Tetragonal HfTaIn4 from first principles

This crystal was derived from HfIn2 (P4/mmm) by replacing 50% of the Hf by Ta in an ordered pattern.

The geometry is from r2SCAN (our DFT code, 500 eV cutoff) under symmetry constraints. Values from the hybrid HSE06 (our DFT code), PBEsol (our DFT code) and the hybrid HISS+SOC (our DFT code) follow a separate relaxation.

Computing times, on virtual CPUs of a shared AMD EPYC server
Method | k-points | One run
r2SCAN (our DFT code) | 9×9×5 | 36 s on 1 CPU
r2SCAN (VASP) | 9×9×5 | not given
PBEsol (our DFT code) | 9×9×5 | 31 s on 1 CPU
MS2 (VASP) | 9×9×5 | not given
r2SCAN-L (VASP) | 9×9×5 | not given
HSE06 (our DFT code) | 7×7×4 | 30 s on 4 CPUs
HISS+SOC (our DFT code) | 7×7×4 | 91 s on 12 CPUs
One run is the wall time to compute the 6-atom cell from scratch, at fixed geometry with those k-points, plus any analysis of its bands, orbitals and charges, which differs between methods.

HSE06 tends to make a metal's bands too wide and its moments too large, so a GGA is often nearer to measurement. HISS+SOC tends to make a metal's bands too wide and its moments too large, so a GGA is often nearer to measurement. HISS is a doubly range-separated hybrid on PBE, with exact exchange only at middle range. The density of states is a broadened average over interpolated bands, and can be 20% or more from the value at the Fermi level itself.

The crystal is tetragonal (P4/mmm). Its primitive cell in POSCAR format:
HfTaIn4
1.0
-4.2796 0 0
0 -4.2796 0
0 0 7.308
In Ta Hf
4 1 1
Direct
0 0.5 0.3039
0.5 0 0.3039
0 0.5 0.6961
0.5 0 0.6961
0 0 0
0.5 0.5 0

At 0 K, r2SCAN finds no imaginary vibration at the zone centre.

Property | r2SCAN | HSE06 | PBEsol | HISS+SOC
Formation energy (eV/atom) | −0.076 | −0.044 | −0.029 | n/a
Volume per atom (Å³) | 22.31 | 22.35 | 21.79 | 22.11
Bulk modulus (GPa) | n/a | 92 | 94 | 97
Density of states at E_F (states/eV per atom) | 0.43 | 0.37 | 0.45 | 0.37
Shear modulus (GPa) | n/a | n/a | 36 | n/a
Highest phonon at Γ (cm⁻¹) | 168 | 166 | 170 | 169

It has no band gap in r2SCAN, and the states at the Fermi level are mainly Ta d, In p and Hf d. It has none in HSE06 or HISS+SOC either. BLYP in the program VASP disagrees on the volume per atom, giving 24.22 Å³.